Relaxed structures: ScN

A uniaxial stress strained ScN along [110]. Positive strain is tensile. The atoms and the rest of the lattice relaxed, so that the only stress is the imposed one.

ScN (Fm-3m), +0.8% uniaxial strain along [110], relaxed in PBEsol (our DFT code):
{"group": "Immm", "cell": {"a": 3.154, "b": 3.183, "c": 4.459}, "sites": [["N", "2c", 0, 0, 0.5], ["Sc", "2a", 0, 0, 0]]}

ScN (Fm-3m), +0.8% uniaxial strain along [110], relaxed in PW91 (Quantum ESPRESSO):
{"group": "Immm", "cell": {"a": 3.184, "b": 3.213, "c": 4.499}, "sites": [["N", "2c", 0, 0, 0.5], ["Sc", "2a", 0, 0, 0]]}

ScN (Fm-3m), +0.8% uniaxial strain along [110], relaxed in LDA (CP2K):
{"group": "Immm", "cell": {"a": 3.129, "b": 3.158, "c": 4.424}, "sites": [["N", "2c", 0, 0, 0.5], ["Sc", "2a", 0, 0, 0]]}

ScN (Fm-3m), +1.6% uniaxial strain along [110], relaxed in PBEsol (our DFT code):
{"group": "Immm", "cell": {"a": 3.15, "b": 3.208, "c": 4.451}, "sites": [["N", "2c", 0, 0, 0.5], ["Sc", "2a", 0, 0, 0]]}

ScN (Fm-3m), +1.6% uniaxial strain along [110], relaxed in PW91 (Quantum ESPRESSO):
{"group": "Immm", "cell": {"a": 3.181, "b": 3.238, "c": 4.49}, "sites": [["N", "2c", 0, 0, 0.5], ["Sc", "2a", 0, 0, 0]]}

ScN (Fm-3m), +1.6% uniaxial strain along [110], relaxed in LDA (CP2K):
{"group": "Immm", "cell": {"a": 3.125, "b": 3.183, "c": 4.416}, "sites": [["N", "2c", 0, 0, 0.5], ["Sc", "2a", 0, 0, 0]]}

ScN (Fm-3m), +2.4% uniaxial strain along [110], relaxed in PBEsol (our DFT code):
{"group": "Immm", "cell": {"a": 3.147, "b": 3.234, "c": 4.443}, "sites": [["N", "2c", 0, 0, 0.5], ["Sc", "2a", 0, 0, 0]]}

ScN (Fm-3m), +2.4% uniaxial strain along [110], relaxed in PW91 (Quantum ESPRESSO):
{"group": "Immm", "cell": {"a": 3.179, "b": 3.264, "c": 4.481}, "sites": [["N", "2c", 0, 0, 0.5], ["Sc", "2a", 0, 0, 0]]}

ScN (Fm-3m), +2.4% uniaxial strain along [110], relaxed in LDA (CP2K):
{"group": "Immm", "cell": {"a": 3.121, "b": 3.208, "c": 4.409}, "sites": [["N", "2c", 0, 0, 0.5], ["Sc", "2a", 0, 0, 0]]}

ScN (Fm-3m), +2.4% uniaxial strain along [110], other dimensions held, relaxed in PBEsol (our DFT code):
{"group": "Immm", "cell": {"a": 3.158, "b": 3.234, "c": 4.466}, "sites": [["N", "2c", 0, 0, 0.5], ["Sc", "2a", 0, 0, 0]]}

ScN (Fm-3m), +2.4% uniaxial strain along [110], other dimensions held, relaxed in PW91 (Quantum ESPRESSO):
{"group": "Immm", "cell": {"a": 3.187, "b": 3.264, "c": 4.507}, "sites": [["N", "2c", 0, 0, 0.5], ["Sc", "2a", 0, 0, 0]]}

ScN (Fm-3m), +2.4% uniaxial strain along [110], other dimensions held, relaxed in LDA (CP2K):
{"group": "Immm", "cell": {"a": 3.133, "b": 3.208, "c": 4.431}, "sites": [["N", "2c", 0, 0, 0.5], ["Sc", "2a", 0, 0, 0]]}
